Magnetic moments of Li3Cr2NiO6 (C2/m)

The starting structure is Materials Project mp-756842.

VASP relaxed the atoms and the lattice in PBE+U, with PBE PAW potentials (Li_sv, O, Cr_pv, Ni_pv), a 520 eV cutoff, Gaussian smearing of 0.05 eV, U = 3.7 eV on Cr d, U = 6.2 eV on Ni d and 8×4×8 k-points along the computed cell's own vectors. r2SCAN was run once at that geometry, with no U, from the same starting spins. Its potential for Cr has the 3p shell in the core. The spins are collinear and spin–orbit coupling is left out, so no moment has an orbital part. An atom's moment is the part within a sphere round it, so the atoms' moments needn't add up to the cell's. In a test, such moments on V to Ni lay typically 0.2 to 0.4 μB from measured ordered moments. In a test, a search of spin orders like the one below ended with antiparallel spins for three in four known antiferromagnets, and with parallel ones for seven in eight ferromagnets.

Computing times, on virtual CPUs of a shared Intel Xeon server
Method | k-points | Work | Runs | Total CPU time
PBE+U (VASP) | 8×4×8 | 1 cell of 12 atoms, relaxed | 17 | 34 h
r2SCAN (VASP) | 8×4×8 | 1 cell of 12 atoms, fixed geometry | 1 | 33 min
A total includes any relaxation, mostly from another method's geometry, and further runs for band edges, spin states, other properties or references, whose cells and meshes can differ.

In a metal, r2SCAN tends to overstate moments. The PBE+U formation energy is against the pure elements, each relaxed by the same method but with no U on Cr or Ni. It includes the fitted corrections of Wang et al. (2021) that the Materials Project uses: −0.687 eV for each O, −1.999 eV for each Cr and −2.541 eV for each Ni. In a test on known compounds, such values lay typically 0.05 eV per atom from measured enthalpies, and over 0.18 in one case of ten. It doesn't show whether the crystal is stable against other compounds.

The crystal is monoclinic (C2/m). Its 12-atom cell in POSCAR format:
Li3Cr2NiO6
1.0
0 2.9409 0
-1.3433 0 5.7234
6.4362 -1.4705 0.0062
Li O Cr Ni
3 6 2 1
Direct
0 0 0
0.334 0.6619 0.668
0.666 0.3381 0.332
0.833 0.4016 0.666
0.1727 0.0657 0.3453
0.167 0.5984 0.334
0.5084 0.7424 0.0169
0.4916 0.2576 0.9831
0.8273 0.9343 0.6547
0.334 0.1728 0.668
0.666 0.8272 0.332
0 0.5 0

Spin moments in μB, in the same order of atoms:
PBE+U: 0.00 0.00 0.00 0.00 −0.05 0.00 −0.12 −0.12 −0.05 2.81 2.81 1.63
r2SCAN: 0.00 0.00 0.00 0.07 −0.01 0.07 −0.02 −0.02 −0.01 2.70 2.70 1.38

Net spin moment of the 12-atom cell: PBE+U gives 7.00 μB, r2SCAN gives 7.00 μB
Formation energy: PBE+U gives −2.117 eV/atom
Volume: PBE+U gives 9.03 Å³ per atom

In PBE+U the state given has parallel spins, and no gap or one of under 0.1 eV. Its spins started with sizes of 4 μB on Cr and 1 μB on Ni. The crystal was first relaxed from a start with parallel spins, and two other patterns of signs were then tried at that geometry. The first state is the one given. The nearest other had antiparallel spins that cancel, and lay 14 meV per atom of Cr or Ni above it. An order that wasn't tried may lie lower. The relaxation kept the symmetry of the atoms and their starting spins. Any distortions of under 0.02 Å were then averaged out.